Relaxed structures: TaNb2WP4

One point defect at a time was put into TaNb2WP4: P vacancy (next to 2 Nb and 4 W); Ta-on-Nb antisite (site 1 of 2); Nb-on-W antisite. The perfect cell has 32 atoms. Its lattice was held, and the atoms relaxed.

A neutral P vacancy (next to 2 Nb and 4 W) in TaNb2WP4 (Pmm2), 32-atom cell, relaxed in r2SCAN:
{"group": "Fmm2", "cell": {"a": 6.639, "b": 13.205, "c": 22.598}, "sites": [["Nb", "8b", 0.25, 0.25, 0.1268], ["Nb", "8c", 0, 0.1245, 0.3717], ["Nb", "8c", 0, 0.1246, 0.872], ["Nb", "8d", 0.2491, 0, 0.1277], ["P", "4a", 0, 0, 0.2115], ["P", "8b", 0.25, 0.25, 0.3311], ["P", "8c", 0, 0.1221, 0.586], ["P", "8c", 0, 0.1243, 0.0841], ["P", "8c", 0, 0.2433, 0.7119], ["P", "8d", 0.2472, 0, 0.8282], ["P", "16e", 0.2498, 0.1249, 0.4572], ["Ta", "4a", 0, 0, 0.4999], ["Ta", "4a", 0, 0, 0.9998], ["Ta", "8c", 0, 0.2499, 0.4999], ["W", "16e", 0.2423, 0.1281, 0.2496]]}

A neutral P vacancy (next to 2 Nb and 4 W) in TaNb2WP4 (Pmm2), 32-atom cell, relaxed in PBEsol:
{"group": "Fmm2", "cell": {"a": 6.605, "b": 13.15, "c": 22.334}, "sites": [["Nb", "8b", 0.25, 0.25, 0.3735], ["Nb", "8c", 0, 0.1245, 0.1284], ["Nb", "8c", 0, 0.1247, 0.628], ["Nb", "8d", 0.2498, 0, 0.3722], ["P", "4a", 0, 0, 0.2884], ["P", "8b", 0.25, 0.25, 0.1688], ["P", "8c", 0, 0.1224, 0.9139], ["P", "8c", 0, 0.1241, 0.4156], ["P", "8c", 0, 0.2447, 0.7882], ["P", "8d", 0.2473, 0, 0.6711], ["P", "16e", 0.2498, 0.1249, 0.0428], ["Ta", "4a", 0, 0, 0.0003], ["Ta", "4a", 0, 0, 0.5004], ["Ta", "8c", 0, 0.2499, 0.0002], ["W", "16e", 0.2442, 0.1275, 0.2506]]}

A neutral Ta-on-Nb antisite (site 1 of 2) in TaNb2WP4 (Pmm2), 32-atom cell, relaxed in r2SCAN:
{"group": "Fmm2", "cell": {"a": 6.639, "b": 13.205, "c": 22.598}, "sites": [["Nb", "4a", 0, 0, 0.8766], ["Nb", "8c", 0, 0.2498, 0.3766], ["Nb", "16e", 0.25, 0.125, 0.1224], ["P", "4a", 0, 0, 0.0816], ["P", "4a", 0, 0, 0.5817], ["P", "8b", 0.25, 0.25, 0.4607], ["P", "8c", 0, 0.125, 0.7077], ["P", "8c", 0, 0.1251, 0.2077], ["P", "8c", 0, 0.25, 0.5817], ["P", "8d", 0.2496, 0, 0.4605], ["P", "16e", 0.2498, 0.1248, 0.3339], ["Ta", "4a", 0, 0, 0.3764], ["Ta", "8b", 0.25, 0.25, 0.2498], ["Ta", "8d", 0.2496, 0, 0.2497], ["W", "8c", 0, 0.125, 0.9995], ["W", "8c", 0, 0.1251, 0.4995]]}

A neutral Ta-on-Nb antisite (site 1 of 2) in TaNb2WP4 (Pmm2), 32-atom cell, relaxed in PBEsol:
{"group": "Fmm2", "cell": {"a": 6.605, "b": 13.15, "c": 22.334}, "sites": [["Nb", "4a", 0, 0, 0.1236], ["Nb", "8c", 0, 0.2498, 0.6236], ["Nb", "16e", 0.25, 0.125, 0.8777], ["P", "4a", 0, 0, 0.4178], ["P", "4a", 0, 0, 0.9178], ["P", "8b", 0.25, 0.25, 0.0395], ["P", "8c", 0, 0.125, 0.2923], ["P", "8c", 0, 0.1251, 0.7924], ["P", "8c", 0, 0.25, 0.4178], ["P", "8d", 0.2498, 0, 0.5395], ["P", "16e", 0.2499, 0.1249, 0.166], ["Ta", "4a", 0, 0, 0.6238], ["Ta", "8b", 0.25, 0.25, 0.2505], ["Ta", "8d", 0.2497, 0, 0.7506], ["W", "8c", 0, 0.1251, 0.0004], ["W", "8c", 0, 0.1251, 0.5004]]}

A neutral Nb-on-W antisite in TaNb2WP4 (Pmm2), 32-atom cell, relaxed in r2SCAN:
{"group": "Fmm2", "cell": {"a": 6.639, "b": 13.205, "c": 22.598}, "sites": [["Nb", "4a", 0, 0, 0.3748], ["Nb", "8b", 0.25, 0.25, 0.4983], ["Nb", "8c", 0, 0.1254, 0.2508], ["Nb", "8c", 0, 0.1255, 0.7509], ["Nb", "8d", 0.2488, 0, 0.9979], ["P", "4a", 0, 0, 0.0827], ["P", "4a", 0, 0, 0.5825], ["P", "8b", 0.25, 0.25, 0.2083], ["P", "8c", 0, 0.125, 0.9569], ["P", "8c", 0, 0.1262, 0.4578], ["P", "8c", 0, 0.2497, 0.083], ["P", "8d", 0.2495, 0, 0.2086], ["P", "16e", 0.2475, 0.1266, 0.835], ["Ta", "16e", 0.2498, 0.1249, 0.6245], ["W", "4a", 0, 0, 0.8745], ["W", "8c", 0, 0.2496, 0.3752]]}

A neutral Nb-on-W antisite in TaNb2WP4 (Pmm2), 32-atom cell, relaxed in PBEsol:
{"group": "Fmm2", "cell": {"a": 6.605, "b": 13.15, "c": 22.334}, "sites": [["Nb", "4a", 0, 0, 0.6253], ["Nb", "8b", 0.25, 0.25, 0.0019], ["Nb", "8c", 0, 0.1255, 0.7493], ["Nb", "8c", 0, 0.1255, 0.2493], ["Nb", "8d", 0.249, 0, 0.0021], ["P", "4a", 0, 0, 0.4175], ["P", "4a", 0, 0, 0.9173], ["P", "8b", 0.25, 0.25, 0.2915], ["P", "8c", 0, 0.125, 0.0427], ["P", "8c", 0, 0.1259, 0.5419], ["P", "8c", 0, 0.2497, 0.9171], ["P", "8d", 0.2495, 0, 0.7911], ["P", "16e", 0.2479, 0.1264, 0.1651], ["Ta", "16e", 0.2498, 0.1249, 0.3757], ["W", "4a", 0, 0, 0.1255], ["W", "8c", 0, 0.2495, 0.6249]]}
